Crystal record: TaNbRu5Co (Immm)

The starting structure is that of NbRu3 (Pm-3m), with 1/2 of the Nb replaced by Ta and 1/6 of the Ru replaced by Co in one ordered arrangement.

Structure relaxed by PBE in a DFT program. Relaxed separately: the machine-learned potential MACE-MPA-0 and r2SCAN.

Computing times, on virtual CPUs of a shared Intel Xeon (Granite Rapids) server
Method | k-points | One run
PBE | 9×9×9 | 5 min on 1 CPU
r2SCAN | 9×9×9 | 3.5 min on 1 CPU
MACE-MPA-0 | n/a | under 1 s on 1 CPU
One run is the wall time to compute the 8-atom cell from scratch, at fixed geometry with those k-points, plus any analysis of its bands, orbitals and charges, which differs between methods.

The density of states is a broadened average over interpolated bands, and can be 20% or more from the value at the Fermi level itself. The properties listed below are for a state with no moment on Co.

The crystal is orthorhombic, Immm (No. 71), with a = 5.461 Å, b = 5.464 Å, c = 7.712 Å. Its sites are Co 2d (0, 1/2, 0); Nb 2a (0, 0, 0); Ru 8k (1/4, 1/4, 1/4), 2b (1/2, 0, 0); Ta 2c (0, 0, 1/2).

At 0 K, PBE finds no imaginary vibration at the zone centre, though MACE-MPA-0 finds it unstable, with imaginary vibration at the zone centre (down to 26i cm⁻¹).

Property | PBE | MACE-MPA-0 | r2SCAN
Formation energy (eV/atom) | −0.153 | −0.142 | −0.135
Volume per atom (Å³) | 14.38 | 14.54 | 14.10
Bulk modulus (GPa) | 267 | 259 | n/a
Density of states at E_F (states/eV per atom) | 1.16 | n/a | 1.06
Shear modulus (GPa) | 124 | 102 | n/a
Debye temperature from elasticity (K) | 438 | 400 | n/a
Highest phonon at Γ (cm⁻¹) | 240 | 214 | n/a

It has no band gap in PBE, and the states at the Fermi level are mainly Ru d.